Relaxed structures: TaAs

In TaAs, every As atom was replaced by Si or Ge. Each began in the structure of TaAs, and the atoms and the lattice relaxed within its symmetry.

TaAs (I41md), relaxed in TM (VASP):
{"group": "I4_1md", "cell": {"a": 3.435, "c": 11.583}, "sites": [["As", "4a", 0, 0, 0.5823], ["Ta", "4a", 0, 0, 0.0004]]}

TaAs (I41md), relaxed in HSE12s (our DFT code):
{"group": "I4_1md", "cell": {"a": 3.429, "c": 11.653}, "sites": [["As", "4a", 0, 0, 0.5826], ["Ta", "4a", 0, 0, 0.0001]]}

TaSi (I41md), unstable to distortion according to a learned potential, relaxed in r2SCAN (our DFT code):
{"group": "I4_1md", "cell": {"a": 3.398, "c": 11.723}, "sites": [["Si", "4a", 0, 0, 0.5841], ["Ta", "4a", 0, 0, 0.9986]]}

TaSi (I41md), unstable to distortion according to a learned potential, relaxed in PBEsol (our DFT code):
{"group": "I4_1md", "cell": {"a": 3.387, "c": 11.61}, "sites": [["Si", "4a", 0, 0, 0.5837], ["Ta", "4a", 0, 0, 0.999]]}

TaSi (I41md), unstable to distortion according to a learned potential, relaxed in TM (VASP):
{"group": "I4_1md", "cell": {"a": 3.396, "c": 11.56}, "sites": [["Si", "4a", 0, 0, 0.5833], ["Ta", "4a", 0, 0, 0.9994]]}

TaSi (I41md), unstable to distortion according to a learned potential, relaxed in HSE06 (our DFT code):
{"group": "I4_1md", "cell": {"a": 3.397, "c": 11.676}, "sites": [["Si", "4a", 0, 0, 0.5839], ["Ta", "4a", 0, 0, 0.9988]]}

TaSi (I41md), unstable to distortion according to a learned potential, relaxed in HSE12s (our DFT code):
{"group": "I4_1md", "cell": {"a": 3.394, "c": 11.671}, "sites": [["Si", "4a", 0, 0, 0.5839], ["Ta", "4a", 0, 0, 0.9988]]}

TaGe (I41md), relaxed in r2SCAN (our DFT code):
{"group": "I4_1md", "cell": {"a": 3.456, "c": 11.921}, "sites": [["Ge", "4a", 0, 0, 0.5842], ["Ta", "4a", 0, 0, 0.9985]]}

TaGe (I41md), relaxed in TM (VASP):
{"group": "I4_1md", "cell": {"a": 3.45, "c": 11.791}, "sites": [["Ge", "4a", 0, 0, 0.5839], ["Ta", "4a", 0, 0, 0.9988]]}

TaGe (I41md), relaxed in HSE06 (our DFT code):
{"group": "I4_1md", "cell": {"a": 3.457, "c": 11.869}, "sites": [["Ge", "4a", 0, 0, 0.584], ["Ta", "4a", 0, 0, 0.9987]]}

TaGe (I41md), relaxed in HSE12s (our DFT code):
{"group": "I4_1md", "cell": {"a": 3.455, "c": 11.866}, "sites": [["Ge", "4a", 0, 0, 0.584], ["Ta", "4a", 0, 0, 0.9987]]}

TaSi (I41md), held on the lattice of TaAs, relaxed in r2SCAN (our DFT code):
{"group": "I4_1md", "cell": {"a": 3.44, "c": 11.736}, "sites": [["Si", "4a", 0, 0, 0.5837], ["Ta", "4a", 0, 0, 0.999]]}

TaSi (I41md), held on the lattice of TaAs, relaxed in PBEsol (our DFT code):
{"group": "I4_1md", "cell": {"a": 3.426, "c": 11.605}, "sites": [["Si", "4a", 0, 0, 0.5832], ["Ta", "4a", 0, 0, 0.9995]]}

TaSi (I41md), held on the lattice of TaAs, relaxed in TM (VASP):
{"group": "I4_1md", "cell": {"a": 3.434, "c": 11.595}, "sites": [["Si", "4a", 0, 0, 0.583], ["Ta", "4a", 0, 0, 0.9997]]}

TaSi (I41md), held on the lattice of TaAs, relaxed in HSE06 (our DFT code):
{"group": "I4_1md", "cell": {"a": 3.431, "c": 11.686}, "sites": [["Si", "4a", 0, 0, 0.5836], ["Ta", "4a", 0, 0, 0.9991]]}

TaSi (I41md), held on the lattice of TaAs, relaxed in HSE12s (our DFT code):
{"group": "I4_1md", "cell": {"a": 3.427, "c": 11.672}, "sites": [["Si", "4a", 0, 0, 0.5836], ["Ta", "4a", 0, 0, 0.9991]]}
